Trigonal BaCaF2 from first principles

The starting structure is a calculated one from the Alexandria database (agm002763175).

r2SCAN: meta-GGA DFT (VASP), gave the structure
PBEsol: plane-wave DFT (VASP), relaxed for itself
PET-MAD-S 1.6: machine-learned potential, relaxed for itself
MS-B86bl: meta-GGA DFT (VASP), relaxed for itself

Computing times, on virtual CPUs of a shared Intel Xeon server
Method | k-points | One run
r2SCAN (VASP) | 10×10×10 | not given
r2SCAN (GPAW) | 10×10×10 | 3.6 min on 8 CPUs
PBEsol (VASP) | 10×10×10 | not given
MS2 (GPAW) | 10×10×10 | 6.7 min on 4 CPUs
MS-B86bl (VASP) | 10×10×10 | not given
HSE06 (VASP) | 10×10×10 | not given
PBEsol0 (VASP) | 4×4×4 | not given
PET-MAD-S 1.6 | n/a | under 1 s on 1 CPU
One run is the wall time to compute the 4-atom cell from scratch, at fixed geometry with those k-points, plus any analysis of its bands, orbitals and charges, which differs between methods. HSE06 (VASP) takes its exact exchange from every second k-point along each axis. Semilocal runs correct the energies, forces and stresses of PBEsol0 (VASP) for a coarse k-mesh, and a single run's time leaves them out.

MS-B86bl is a meta-GGA “made simple”, meant for molecules on metals.

The crystal is trigonal (R-3m). Its primitive cell in POSCAR format:
BaCaF2
1.0
2.1918 3.7962 0
-2.1918 3.7962 0
0 -2.5308 6.3213
F Ca Ba
2 1 1
Direct
0.3808 0.3808 0.1425
0.6192 0.6192 0.8575
0.5 0.5 0.5
0 0 0

Ba has 6 F at 2.69 Å.

At 0 K, local-orbital LDA in the program SIESTA finds no imaginary vibration at the zone centre.

Property | Method and value
Formation energy (eV/atom) | r2SCAN gives −3.136, PBEsol gives −2.917, PET-MAD-S 1.6 gives −3.116, MS-B86bl gives −2.796
Volume per atom (Å³) | r2SCAN gives 26.30, PBEsol gives 25.51, PET-MAD-S 1.6 gives 26.63, MS-B86bl gives 27.58
Bulk modulus (GPa) | PET-MAD-S 1.6 gives 41
Shear modulus (GPa) | PET-MAD-S 1.6 gives 24
Debye temperature from elasticity (K) | PET-MAD-S 1.6 gives 294
Highest TO phonon at Γ (cm⁻¹) | PET-MAD-S 1.6 gives 307

It has no band gap in r2SCAN. It has none in HSE06 either.